Relaxed structures: Ag3Zn3Al2

Films of Ag3Zn3Al2 with (010) faces were cut to different thicknesses. Each has the bulk's composition, and bare surfaces. Indices refer to the conventional cell of the ordered crystal (C2/m). The in-plane lattice was held at the bulk's, and all atoms relaxed.

Ag3Zn3Al2 (C2/m), relaxed in PBEsol:
{"group": "C2/m", "cell": {"a": 12.047, "b": 4.567, "c": 4.973, "beta": 113.49}, "sites": [["Ag", "2a", 0, 0, 0], ["Ag", "4i", 0.1322, 0, 0.6026], ["Al", "4i", 0.2473, 0, 0.1918], ["Zn", "2d", 0, 0.5, 0.5], ["Zn", "4i", 0.1219, 0.5, 0.1745]]}

The (010) surface of Ag3Zn3Al2 (C2/m), 4.6 Å film, relaxed in r2SCAN:
16
Lattice="11.1749 -0.022 0 -0.0873 5.0205 0 0 0 15.2837" pbc="T T F"
Ag 5.544 2.499 6.316
Ag 7.115 0.099 6.361
Ag 3.972 4.9 6.361
Zn 9.87 0.148 6.532
Al 2.718 2.31 6.506
Al 8.369 2.689 6.506
Zn 1.217 4.851 6.532
Zn -0.044 2.51 6.561
Zn 5.587 -0.011 8.722
Al 2.825 0.189 8.778
Zn 6.848 2.33 8.752
Zn 4.239 2.669 8.752
Al 8.262 4.809 8.778
Ag 9.603 2.379 8.923
Ag 1.484 2.62 8.923
Ag 0 0 8.968

The (010) surface of Ag3Zn3Al2 (C2/m), 4.6 Å film, relaxed in PBEsol:
16
Lattice="11.0518 -0.001 0 -0.077 4.9719 0 0 0 15.2837" pbc="T T F"
Ag 7.04 0.038 6.37
Zn 9.766 0.062 6.445
Ag 5.487 2.485 6.389
Zn 1.209 4.909 6.445
Ag 3.935 4.933 6.37
Al 2.74 2.416 6.511
Al 8.235 2.555 6.511
Zn -0.039 2.486 6.614
Zn 5.526 0 8.67
Al 2.748 0.07 8.772
Zn 6.773 2.422 8.838
Zn 4.201 2.549 8.838
Al 8.227 4.901 8.772
Ag 0 0 8.895
Ag 9.499 2.446 8.914
Ag 1.475 2.524 8.914

The (010) surface of Ag3Zn3Al2 (C2/m), 6.9 Å film, relaxed in r2SCAN:
24
Lattice="11.1749 -0.022 0 -0.0873 5.0205 0 0 0 17.5674" pbc="T T F"
Zn 9.875 0.113 6.368
Al 2.748 2.282 6.395
Zn -0.044 2.51 6.409
Al 8.339 2.717 6.395
Zn 1.213 4.886 6.368
Ag 7.157 0.15 6.501
Ag 5.544 2.499 6.477
Ag 3.931 4.848 6.501
Ag 0 0 8.784
Zn 5.587 -0.011 8.784
Al 2.727 0.41 8.784
Zn 6.924 2.189 8.784
Ag 9.651 2.252 8.784
Ag 1.437 2.746 8.784
Zn 4.163 2.81 8.784
Al 8.361 4.589 8.784
Ag 7.157 0.15 11.067
Ag 5.544 2.499 11.09
Ag 3.931 4.848 11.067
Zn 9.875 0.113 11.2
Al 2.748 2.282 11.172
Zn -0.044 2.51 11.159
Al 8.339 2.717 11.172
Zn 1.213 4.886 11.2

The (010) surface of Ag3Zn3Al2 (C2/m), 6.9 Å film, relaxed in PBEsol:
24
Lattice="11.0518 -0.001 0 -0.077 4.9719 0 0 0 17.5674" pbc="T T F"
Zn 9.759 0.093 6.352
Al 2.738 2.366 6.393
Zn -0.039 2.486 6.424
Ag 5.487 2.485 6.444
Al 8.236 2.605 6.393
Zn 1.216 4.878 6.352
Ag 7.036 0.077 6.464
Ag 3.938 4.894 6.464
Ag 0 0 8.784
Zn 5.526 0 8.784
Al 2.708 0.231 8.784
Zn 6.822 2.292 8.784
Ag 9.555 2.357 8.784
Ag 1.419 2.613 8.784
Zn 4.152 2.679 8.784
Al 8.266 4.74 8.784
Ag 7.036 0.077 11.104
Zn -0.039 2.486 11.143
Ag 5.487 2.485 11.124
Ag 3.938 4.894 11.104
Zn 9.759 0.093 11.215
Al 2.738 2.366 11.174
Al 8.236 2.605 11.174
Zn 1.216 4.878 11.215

The (010) surface of Ag3Zn3Al2 (C2/m), 9.1 Å film, relaxed in r2SCAN:
32
Lattice="11.1749 -0.022 0 -0.0873 5.0205 0 0 0 19.8511" pbc="T T F"
Ag 7.163 0.139 6.396
Zn 9.886 0.134 6.41
Al 2.712 2.307 6.443
Al 8.375 2.691 6.443
Zn 1.202 4.865 6.41
Ag 3.924 4.859 6.396
Zn -0.044 2.51 6.495
Ag 5.544 2.499 6.501
Zn 5.587 -0.011 8.588
Al 2.724 0.417 8.68
Al 8.363 4.582 8.68
Ag 0 0 8.841
Zn 6.958 2.186 8.755
Zn 4.129 2.812 8.755
Ag 9.647 2.259 8.943
Ag 1.441 2.74 8.943
Ag 7.072 0.218 10.908
Ag 4.016 4.78 10.908
Ag 5.544 2.499 11.01
Zn 9.76 0.291 11.096
Zn 1.327 4.707 11.096
Al 2.819 2.083 11.171
Al 8.268 2.916 11.171
Zn -0.044 2.51 11.263
Ag 0 0 13.35
Zn 5.587 -0.011 13.356
Al 2.832 0.192 13.408
Zn 6.833 2.343 13.441
Zn 4.254 2.655 13.441
Al 8.256 4.807 13.408
Ag 9.555 2.338 13.455
Ag 1.532 2.661 13.455

The (010) surface of Ag3Zn3Al2 (C2/m), 9.1 Å film, relaxed in PBEsol:
32
Lattice="11.0518 -0.001 0 -0.077 4.9719 0 0 0 19.8511" pbc="T T F"
Ag 7.04 0.073 6.337
Zn 9.757 0.105 6.315
Zn 1.218 4.866 6.315
Ag 3.935 4.898 6.337
Al 2.718 2.387 6.467
Zn -0.039 2.486 6.541
Ag 5.487 2.485 6.538
Al 8.257 2.584 6.467
Zn 5.526 0 8.564
Al 2.705 0.29 8.627
Al 8.269 4.681 8.627
Ag 0 0 8.723
Zn 6.853 2.253 8.833
Zn 4.122 2.718 8.833
Ag 9.554 2.337 8.949
Ag 1.421 2.634 8.949
Ag 6.985 0.147 10.902
Ag 3.99 4.824 10.902
Zn 9.686 0.231 11.018
Zn 1.288 4.74 11.018
Ag 5.487 2.485 11.128
Al 2.782 2.195 11.224
Al 8.193 2.776 11.224
Zn -0.039 2.486 11.287
Ag 0 0 13.313
Zn 5.526 0 13.31
Al 2.77 0.098 13.384
Al 8.205 4.873 13.384
Zn 6.782 2.38 13.536
Ag 9.499 2.412 13.514
Ag 1.476 2.559 13.514
Zn 4.193 2.591 13.536

The (010) surface of Ag3Zn3Al2 (C2/m), 11.4 Å film, relaxed in r2SCAN:
40
Lattice="11.1749 -0.022 0 -0.0873 5.0205 0 0 0 22.1348" pbc="T T F"
Zn 9.892 0.1 6.407
Al 2.752 2.253 6.407
Al 8.336 2.746 6.407
Zn 1.195 4.898 6.407
Ag 7.184 0.184 6.464
Zn -0.044 2.51 6.459
Ag 5.544 2.499 6.479
Ag 3.904 4.814 6.464
Zn 5.587 -0.011 8.661
Al 2.749 0.392 8.747
Al 8.339 4.607 8.747
Zn 6.927 2.177 8.771
Ag 9.637 2.255 8.809
Ag 1.45 2.743 8.809
Zn 4.161 2.821 8.771
Ag 0 0 8.87
Ag 7.045 0.183 11.067
Zn 9.735 0.326 11.067
Al 2.806 2.122 11.067
Zn -0.044 2.51 11.067
Ag 5.544 2.499 11.067
Al 8.282 2.877 11.067
Zn 1.353 4.672 11.067
Ag 4.043 4.815 11.067
Ag 0 0 13.265
Ag 9.637 2.255 13.325
Ag 1.45 2.743 13.325
Al 2.749 0.392 13.388
Zn 6.927 2.177 13.364
Zn 4.161 2.821 13.364
Al 8.339 4.607 13.388
Zn 5.587 -0.011 13.473
Zn 9.892 0.1 15.727
Ag 7.184 0.184 15.67
Al 2.752 2.253 15.728
Zn -0.044 2.51 15.676
Ag 5.544 2.499 15.656
Al 8.336 2.746 15.728
Ag 3.904 4.814 15.67
Zn 1.195 4.898 15.727

The (010) surface of Ag3Zn3Al2 (C2/m), 11.4 Å film, relaxed in PBEsol:
40
Lattice="11.0518 -0.001 0 -0.077 4.9719 0 0 0 22.1348" pbc="T T F"
Ag 7.06 0.124 6.447
Zn 9.765 0.1 6.37
Al 2.74 2.312 6.408
Al 8.235 2.659 6.408
Ag 3.915 4.847 6.447
Zn 1.209 4.871 6.37
Zn -0.039 2.486 6.469
Ag 5.487 2.485 6.496
Zn 5.526 0 8.679
Al 2.716 0.305 8.735
Al 8.259 4.666 8.735
Ag 0 0 8.821
Zn 6.849 2.209 8.78
Ag 9.55 2.314 8.811
Ag 1.425 2.657 8.811
Zn 4.126 2.762 8.78
Ag 6.969 0.156 11.067
Zn 9.664 0.292 11.067
Al 2.777 2.163 11.067
Zn -0.039 2.486 11.067
Ag 5.487 2.485 11.067
Al 8.198 2.808 11.067
Zn 1.31 4.678 11.067
Ag 4.006 4.815 11.067
Ag 0 0 13.314
Ag 9.55 2.314 13.324
Ag 1.425 2.657 13.324
Al 2.716 0.305 13.399
Zn 6.849 2.209 13.354
Zn 4.126 2.762 13.354
Al 8.259 4.666 13.399
Zn 5.526 0 13.456
Ag 5.487 2.485 15.638
Ag 7.06 0.124 15.688
Al 2.74 2.312 15.727
Zn -0.039 2.486 15.666
Al 8.235 2.659 15.727
Ag 3.915 4.847 15.688
Zn 9.765 0.1 15.765
Zn 1.209 4.871 15.765
